Relaxed structures: Cu4Zn4Al

Films of Cu4Zn4Al were cut with (100) or (110) faces. Each has the bulk's composition, and bare surfaces. Indices refer to the conventional cell of the ordered crystal (I4/mmm). The in-plane lattice was held at the bulk's, and all atoms relaxed.

Cu4Zn4Al (I4/mmm), relaxed in PBEsol (GPAW):
{"group": "I4/mmm", "cell": {"a": 7.772, "c": 3.787}, "sites": [["Al", "2a", 0, 0, 0], ["Cu", "8i", 0, 0.3343, 0], ["Zn", "8h", 0.1703, 0.1703, 0.5]]}

The (100) surface of Cu4Zn4Al (I4/mmm), 7.8 Å film, relaxed in r2SCAN (VASP):
18
Lattice="7.7907 0 0 0 3.8002 0 0 0 19.5658" pbc="T T F"
Zn 2.498 0 6.523
Zn 5.293 0 6.523
Cu 0 0 6.788
Al 3.895 1.9 7.669
Cu 1.314 1.9 7.776
Cu 6.477 1.9 7.776
Cu 0 0 9.211
Zn 2.581 0 9.192
Zn 5.21 0 9.192
Zn 1.315 1.9 10.374
Cu 3.895 1.9 10.354
Zn 6.476 1.9 10.374
Cu 2.581 0 11.789
Cu 5.209 0 11.789
Al 0 0 11.897
Cu 3.895 1.9 12.778
Zn 1.397 1.9 13.043
Zn 6.393 1.9 13.043

The (100) surface of Cu4Zn4Al (I4/mmm), 7.8 Å film, relaxed in PBEsol (GPAW):
18
Lattice="7.773 0 0 0 3.7862 0 0 0 19.5658" pbc="T T F"
Zn 2.485 0 6.526
Zn 5.288 0 6.526
Cu 0 0 6.779
Al 3.886 1.893 7.677
Cu 1.31 1.893 7.782
Cu 6.463 1.893 7.782
Cu 0 0 9.208
Zn 2.575 0 9.2
Zn 5.198 0 9.2
Zn 1.311 1.893 10.366
Cu 3.886 1.893 10.358
Zn 6.461 1.893 10.366
Cu 2.577 0 11.784
Cu 5.196 0 11.784
Al 0 0 11.889
Cu 3.886 1.893 12.787
Zn 1.401 1.893 13.04
Zn 6.372 1.893 13.04

The (110) surface of Cu4Zn4Al (I4/mmm), 11.0 Å film, relaxed in r2SCAN (VASP):
18
Lattice="5.8273 -0.0298 0 -1.2207 3.5988 0 0 0 22.2854" pbc="T T F"
Zn 0 0 6.44
Cu 3.504 1.189 6.683
Cu 1.102 2.38 6.683
Zn 1.763 0.598 8.408
Al -0.61 1.799 8.406
Zn 2.844 2.971 8.408
Cu 3.467 1.176 10.238
Cu 1.139 2.393 10.238
Zn 0 0 10.266
Cu 1.75 0.594 12.048
Zn -0.61 1.799 12.02
Cu 2.857 2.975 12.048
Al 0 0 13.879
Zn 3.454 1.172 13.877
Zn 1.153 2.397 13.877
Cu 1.713 0.581 15.603
Cu 2.894 2.988 15.603
Zn -0.61 1.799 15.846

The (110) surface of Cu4Zn4Al (I4/mmm), 11.0 Å film, relaxed in PBEsol (GPAW):
18
Lattice="5.8131 -0.0272 0 -1.2162 3.5855 0 0 0 22.2854" pbc="T T F"
Zn 0 0 6.436
Cu 3.493 1.185 6.685
Cu 1.104 2.374 6.685
Zn 1.763 0.598 8.419
Al -0.608 1.793 8.409
Zn 2.834 2.96 8.419
Cu 3.46 1.174 10.24
Cu 1.137 2.385 10.24
Zn 0 0 10.274
Cu 1.745 0.592 12.045
Zn -0.608 1.793 12.012
Cu 2.852 2.967 12.045
Al 0 0 13.877
Zn 3.442 1.168 13.867
Zn 1.155 2.391 13.867
Cu 1.712 0.581 15.6
Cu 2.885 2.978 15.6
Zn -0.608 1.793 15.849
